Crystal record: Ca3Mg2Ga (Cmmm)

The starting structure is a calculated one from the Alexandria database (agm005716877).

Structure relaxed by r2SCAN in our DFT code. Also run on that structure: the hybrid HSE06 (our DFT code). Relaxed separately: PBEsol (our DFT code) and the machine-learned potential PET-OMat-S.

Computing times, on virtual CPUs of a shared AMD EPYC server
Method | k-points | One run
r2SCAN (our DFT code) | 6×6×4 | 1.8 min on 1 CPU
r2SCAN (VASP) | 6×6×4 | not given
PBEsol (our DFT code) | 6×6×4 | 63 s on 1 CPU
TASK (VASP) | 6×6×4 | not given
r2SCAN+SOC (our DFT code) | 6×6×4 | 73 s on 4 CPUs
HSE06 (our DFT code) | 6×6×4 | 59 s on 8 CPUs
PET-OMat-S | n/a | under 1 s on 1 CPU
One run is the wall time to compute the 12-atom cell from scratch, at fixed geometry with those k-points, plus any analysis of its bands, orbitals and charges, which differs between methods.

HSE06 tends to make a metal's bands too wide and its moments too large, so a GGA is often nearer to measurement. The density of states is a broadened average over interpolated bands, and can be 20% or more from the value at the Fermi level itself.

The crystal is orthorhombic (Cmmm). Its primitive cell in fractional coordinates:
a, b, c = 8.465, 8.465, 8.04 Å; α, β, γ = 90°, 90°, 143.53°
Mg 0.5 0.5 0
Mg 0.5 0.5 0.5
Mg 0.834 0.166 0
Mg 0.166 0.834 0
Ca 0 0 0.2628
Ca 0 0 0.7372
Ca 0.6728 0.3272 0.2771
Ca 0.3272 0.6728 0.7229
Ca 0.3272 0.6728 0.2771
Ca 0.6728 0.3272 0.7229
Ga 0.8455 0.1545 0.5
Ga 0.1545 0.8455 0.5

At 0 K, PBEsol finds no imaginary vibration at the zone centre.

Formation energy (eV/atom): r2SCAN gives −0.219, PBEsol gives −0.215, PET-OMat-S gives −0.205
Volume per atom (Å³): r2SCAN gives 28.54, PBEsol gives 27.63, PET-OMat-S gives 28.71
Bulk modulus (GPa): PBEsol gives 30, PET-OMat-S gives 28
Density of states within 0.4 eV of E_F (states/eV per atom): r2SCAN gives 0.62, HSE06 gives 0.54, PBEsol gives 0.68
Shear modulus (GPa): PBEsol gives 15, PET-OMat-S gives 16
Debye temperature from elasticity (K): PBEsol gives 279, PET-OMat-S gives 287
Highest phonon at Γ (cm⁻¹): PBEsol gives 234, PET-OMat-S gives 223

It has no band gap in r2SCAN. It has none in HSE06 either.